Relaxed structures: TiCrMo2N4

In TiCrMo2N4 at 2.5 GPa, every Mo atom was replaced by Nb or Ru. Each began in the structure of TiCrMo2N4, and the atoms and the lattice relaxed at 2.5 GPa within its symmetry.

TiCrMo2N4 (P3m1), at 2.5 GPa, relaxed in PBEsol (VASP):
{"group": "P3m1", "cell": {"a": 2.795, "c": 10.854}, "sites": [["Cr", "1a", 0, 0, 0.7518], ["Mo", "1a", 0, 0, 0.2465], ["Mo", "1a", 0, 0, 0.5085], ["N", "1b", "1/3", "2/3", 0.3786], ["N", "1b", "1/3", "2/3", 0.8677], ["N", "1c", "2/3", "1/3", 0.1156], ["N", "1c", "2/3", "1/3", 0.64], ["Ti", "1a", 0, 0, 0.9913]]}

TiCrNb2N4 (P3m1), at 2.5 GPa, spin-polarized, relaxed in PBEsol (VASP):
{"group": "P3m1", "cell": {"a": 2.883, "c": 10.825}, "sites": [["Cr", "1a", 0, 0, 0.7558], ["N", "1b", "1/3", "2/3", 0.3782], ["N", "1b", "1/3", "2/3", 0.8695], ["N", "1c", "2/3", "1/3", 0.1088], ["N", "1c", "2/3", "1/3", 0.6465], ["Nb", "1a", 0, 0, 0.2428], ["Nb", "1a", 0, 0, 0.5115], ["Ti", "1a", 0, 0, 0.9868]]}

TiCrRu2N4 (P3m1), at 2.5 GPa, relaxed in PBEsol (VASP):
{"group": "P3m1", "cell": {"a": 2.812, "c": 10.676}, "sites": [["Cr", "1a", 0, 0, 0.755], ["N", "1b", "1/3", "2/3", 0.3645], ["N", "1b", "1/3", "2/3", 0.8656], ["N", "1c", "2/3", "1/3", 0.1075], ["N", "1c", "2/3", "1/3", 0.6357], ["Ru", "1a", 0, 0, 0.2536], ["Ru", "1a", 0, 0, 0.5184], ["Ti", "1a", 0, 0, 0.9996]]}
